Relaxed structures: Na2LaYSe4

In Na2LaYSe4, every Se atom was replaced by S or Te. Each began in the structure of Na2LaYSe4, and the atoms and the lattice relaxed within its symmetry.

Na2LaYSe4 (P2/m), relaxed in HSE06 (VASP):
{"group": "P2/m", "cell": {"a": 7.349, "b": 4.241, "c": 7.374, "beta": 109.41}, "sites": [["La", "1f", 0, 0.5, 0.5], ["Na", "1a", 0, 0, 0], ["Na", "1e", 0.5, 0.5, 0], ["Se", "2m", 0.2565, 0, 0.7358], ["Se", "2n", 0.2665, 0.5, 0.269], ["Y", "1g", 0.5, 0, 0.5]]}

Na2LaYS4 (P2/m), relaxed in r2SCAN (VASP):
{"group": "P2/m", "cell": {"a": 7.015, "b": 4.094, "c": 7.1, "beta": 109.67}, "sites": [["La", "1e", 0.5, 0.5, 0], ["Na", "1a", 0, 0, 0], ["Na", "1f", 0, 0.5, 0.5], ["S", "2m", 0.2646, 0, 0.7431], ["S", "2n", 0.2692, 0.5, 0.2669], ["Y", "1g", 0.5, 0, 0.5]]}

Na2LaYTe4 (P2/m), relaxed in HSE06 (VASP):
{"group": "P2/m", "cell": {"a": 7.824, "b": 4.515, "c": 7.954, "beta": 109.12}, "sites": [["La", "1f", 0, 0.5, 0.5], ["Na", "1a", 0, 0, 0], ["Na", "1e", 0.5, 0.5, 0], ["Te", "2m", 0.2569, 0, 0.7395], ["Te", "2n", 0.2653, 0.5, 0.266], ["Y", "1g", 0.5, 0, 0.5]]}

Na2LaYS4 (P2/m), held on the lattice of Na2LaYSe4, relaxed in HSE06 (VASP):
{"group": "P2/m", "cell": {"a": 7.349, "b": 4.241, "c": 7.373, "beta": 109.41}, "sites": [["La", "1f", 0, 0.5, 0.5], ["Na", "1a", 0, 0, 0], ["Na", "1e", 0.5, 0.5, 0], ["S", "2m", 0.2511, 0, 0.718], ["S", "2n", 0.272, 0.5, 0.285], ["Y", "1g", 0.5, 0, 0.5]]}

Na2LaYS4 (P2/m), held on the lattice of Na2LaYSe4, relaxed in PBEsol (VASP):
{"group": "P2/m", "cell": {"a": 7.285, "b": 4.207, "c": 7.29, "beta": 109.48}, "sites": [["La", "1e", 0.5, 0.5, 0], ["Na", "1a", 0, 0, 0], ["Na", "1f", 0, 0.5, 0.5], ["S", "2m", 0.2814, 0, 0.7487], ["S", "2n", 0.2844, 0.5, 0.2717], ["Y", "1g", 0.5, 0, 0.5]]}

Na2LaYS4 (P2/m), held on the lattice of Na2LaYSe4, relaxed in r2SCAN (VASP):
{"group": "P2/m", "cell": {"a": 7.334, "b": 4.246, "c": 7.36, "beta": 109.55}, "sites": [["La", "1e", 0.5, 0.5, 0], ["Na", "1a", 0, 0, 0], ["Na", "1f", 0, 0.5, 0.5], ["S", "2m", 0.2794, 0, 0.7479], ["S", "2n", 0.2825, 0.5, 0.2711], ["Y", "1g", 0.5, 0, 0.5]]}
